Relaxed structures: Sc2AlGaO6

In Sc2AlGaO6, every Sc atom was replaced by Y, In or Bi. Each began in the structure of Sc2AlGaO6, and the atoms and the lattice relaxed within its symmetry.

Bi2AlGaO6 (R3), relaxed in PBEsol (VASP):
{"group": "R3", "cell": {"a": 5.444, "c": 13.458}, "sites": [["Al", "3a", 0, 0, 0.8523], ["Bi", "3a", 0, 0, 0.1274], ["Bi", "3a", 0, 0, 0.6261], ["Ga", "3a", 0, 0, 0.3549], ["O", "9b", 0.114, 0.7733, 0.9218], ["O", "9b", 0.1196, 0.3536, 0.4246]]}

Y2AlGaO6 (R3), held on the lattice of Sc2AlGaO6, relaxed in PBEsol (VASP):
{"group": "R3", "cell": {"a": 5.123, "c": 13.467}, "sites": [["Al", "3a", 0, 0, 0.15], ["Ga", "3a", 0, 0, 0.6488], ["O", "9b", 0.0027, 0.5812, 0.409], ["O", "9b", 0.0151, 0.4275, 0.9054], ["Y", "3a", 0, 0, 0.3796], ["Y", "3a", 0, 0, 0.8785]]}
